Relaxed structures: Pt7Cu

In Pt7Cu, one Cu atom in 4 was replaced by Cd, Sn or Sb. All runs used one cell of 32 atoms, in which the atoms and the lattice relaxed.

Pt7Cu (Fm-3m), relaxed in r2SCAN+SOC:
{"group": "Fm-3m", "cell": {"a": 7.807}, "sites": [["Cu", "4b", 0, 0, 0.5], ["Pt", "4a", 0, 0, 0], ["Pt", "24d", 0, 0.25, 0.25]]}

Pt7Cu (Fm-3m), relaxed in HISS:
{"group": "Fm-3m", "cell": {"a": 7.762}, "sites": [["Cu", "4b", 0, 0, 0.5], ["Pt", "4a", 0, 0, 0], ["Pt", "24d", 0, 0.25, 0.25]]}

Cd substituting for Cu in Pt7Cu (Fm-3m), 1 in 4, relaxed in r2SCAN:
{"group": "Pm-3m", "cell": {"a": 7.837}, "sites": [["Cd", "1b", 0.5, 0.5, 0.5], ["Cu", "3d", 0, 0, 0.5], ["Pt", "1a", 0, 0, 0], ["Pt", "3c", 0, 0.5, 0.5], ["Pt", "12i", 0, 0.2491, 0.2491], ["Pt", "12j", 0.2456, 0.2456, 0.5]]}

Cd substituting for Cu in Pt7Cu (Fm-3m), 1 in 4, relaxed in PBEsol:
{"group": "Pm-3m", "cell": {"a": 7.793}, "sites": [["Cd", "1b", 0.5, 0.5, 0.5], ["Cu", "3d", 0, 0, 0.5], ["Pt", "1a", 0, 0, 0], ["Pt", "3c", 0, 0.5, 0.5], ["Pt", "12i", 0, 0.2491, 0.2491], ["Pt", "12j", 0.2457, 0.2457, 0.5]]}

Cd substituting for Cu in Pt7Cu (Fm-3m), 1 in 4, relaxed in r2SCAN+SOC:
{"group": "Pm-3m", "cell": {"a": 7.838}, "sites": [["Cd", "1b", 0.5, 0.5, 0.5], ["Cu", "3d", 0, 0, 0.5], ["Pt", "1a", 0, 0, 0], ["Pt", "3c", 0, 0.5, 0.5], ["Pt", "12i", 0, 0.2491, 0.2491], ["Pt", "12j", 0.2454, 0.2454, 0.5]]}

Cd substituting for Cu in Pt7Cu (Fm-3m), 1 in 4, relaxed in HISS:
{"group": "Pm-3m", "cell": {"a": 7.793}, "sites": [["Cd", "1b", 0.5, 0.5, 0.5], ["Cu", "3d", 0, 0, 0.5], ["Pt", "1a", 0, 0, 0], ["Pt", "3c", 0, 0.5, 0.5], ["Pt", "12i", 0, 0.2488, 0.2488], ["Pt", "12j", 0.2461, 0.2461, 0.5]]}

Cd substituting for Cu in Pt7Cu (Fm-3m), 1 in 4, relaxed in HSE06:
{"group": "Pm-3m", "cell": {"a": 7.817}, "sites": [["Cd", "1b", 0.5, 0.5, 0.5], ["Cu", "3d", 0, 0, 0.5], ["Pt", "1a", 0, 0, 0], ["Pt", "3c", 0, 0.5, 0.5], ["Pt", "12i", 0, 0.2489, 0.2489], ["Pt", "12j", 0.2458, 0.2458, 0.5]]}

Sn substituting for Cu in Pt7Cu (Fm-3m), 1 in 4, relaxed in r2SCAN:
{"group": "Pm-3m", "cell": {"a": 7.843}, "sites": [["Cu", "3d", 0, 0, 0.5], ["Pt", "1a", 0, 0, 0], ["Pt", "3c", 0, 0.5, 0.5], ["Pt", "12i", 0, 0.2488, 0.2488], ["Pt", "12j", 0.2463, 0.2463, 0.5], ["Sn", "1b", 0.5, 0.5, 0.5]]}

Sn substituting for Cu in Pt7Cu (Fm-3m), 1 in 4, relaxed in PBEsol:
{"group": "Pm-3m", "cell": {"a": 7.801}, "sites": [["Cu", "3d", 0, 0, 0.5], ["Pt", "1a", 0, 0, 0], ["Pt", "3c", 0, 0.5, 0.5], ["Pt", "12i", 0, 0.2488, 0.2488], ["Pt", "12j", 0.2461, 0.2461, 0.5], ["Sn", "1b", 0.5, 0.5, 0.5]]}

Sn substituting for Cu in Pt7Cu (Fm-3m), 1 in 4, relaxed in r2SCAN+SOC:
{"group": "Pm-3m", "cell": {"a": 7.844}, "sites": [["Cu", "3d", 0, 0, 0.5], ["Pt", "1a", 0, 0, 0], ["Pt", "3c", 0, 0.5, 0.5], ["Pt", "12i", 0, 0.2488, 0.2488], ["Pt", "12j", 0.2461, 0.2461, 0.5], ["Sn", "1b", 0.5, 0.5, 0.5]]}

Sn substituting for Cu in Pt7Cu (Fm-3m), 1 in 4, relaxed in HISS:
{"group": "Pm-3m", "cell": {"a": 7.797}, "sites": [["Cu", "3d", 0, 0, 0.5], ["Pt", "1a", 0, 0, 0], ["Pt", "3c", 0, 0.5, 0.5], ["Pt", "12i", 0, 0.2485, 0.2485], ["Pt", "12j", 0.247, 0.247, 0.5], ["Sn", "1b", 0.5, 0.5, 0.5]]}

Sn substituting for Cu in Pt7Cu (Fm-3m), 1 in 4, relaxed in HSE06:
{"group": "Pm-3m", "cell": {"a": 7.821}, "sites": [["Cu", "3d", 0, 0, 0.5], ["Pt", "1a", 0, 0, 0], ["Pt", "3c", 0, 0.5, 0.5], ["Pt", "12i", 0, 0.2486, 0.2486], ["Pt", "12j", 0.2467, 0.2467, 0.5], ["Sn", "1b", 0.5, 0.5, 0.5]]}

Sb substituting for Cu in Pt7Cu (Fm-3m), 1 in 4, relaxed in r2SCAN:
{"group": "Pm-3m", "cell": {"a": 7.849}, "sites": [["Cu", "3d", 0, 0, 0.5], ["Pt", "1a", 0, 0, 0], ["Pt", "3c", 0, 0.5, 0.5], ["Pt", "12i", 0, 0.2485, 0.2485], ["Pt", "12j", 0.2456, 0.2456, 0.5], ["Sb", "1b", 0.5, 0.5, 0.5]]}

Sb substituting for Cu in Pt7Cu (Fm-3m), 1 in 4, relaxed in PBEsol:
{"group": "Pm-3m", "cell": {"a": 7.807}, "sites": [["Cu", "3d", 0, 0, 0.5], ["Pt", "1a", 0, 0, 0], ["Pt", "3c", 0, 0.5, 0.5], ["Pt", "12i", 0, 0.2485, 0.2485], ["Pt", "12j", 0.2454, 0.2454, 0.5], ["Sb", "1b", 0.5, 0.5, 0.5]]}

Sb substituting for Cu in Pt7Cu (Fm-3m), 1 in 4, relaxed in r2SCAN+SOC:
{"group": "Pm-3m", "cell": {"a": 7.85}, "sites": [["Cu", "3d", 0, 0, 0.5], ["Pt", "1a", 0, 0, 0], ["Pt", "3c", 0, 0.5, 0.5], ["Pt", "12i", 0, 0.2485, 0.2485], ["Pt", "12j", 0.2454, 0.2454, 0.5], ["Sb", "1b", 0.5, 0.5, 0.5]]}

Sb substituting for Cu in Pt7Cu (Fm-3m), 1 in 4, relaxed in HISS:
{"group": "Pm-3m", "cell": {"a": 7.802}, "sites": [["Cu", "3d", 0, 0, 0.5], ["Pt", "1a", 0, 0, 0], ["Pt", "3c", 0, 0.5, 0.5], ["Pt", "12i", 0, 0.2482, 0.2482], ["Pt", "12j", 0.2466, 0.2466, 0.5], ["Sb", "1b", 0.5, 0.5, 0.5]]}

Sb substituting for Cu in Pt7Cu (Fm-3m), 1 in 4, relaxed in HSE06:
{"group": "Pm-3m", "cell": {"a": 7.826}, "sites": [["Cu", "3d", 0, 0, 0.5], ["Pt", "1a", 0, 0, 0], ["Pt", "3c", 0, 0.5, 0.5], ["Pt", "12i", 0, 0.2483, 0.2483], ["Pt", "12j", 0.2463, 0.2463, 0.5], ["Sb", "1b", 0.5, 0.5, 0.5]]}
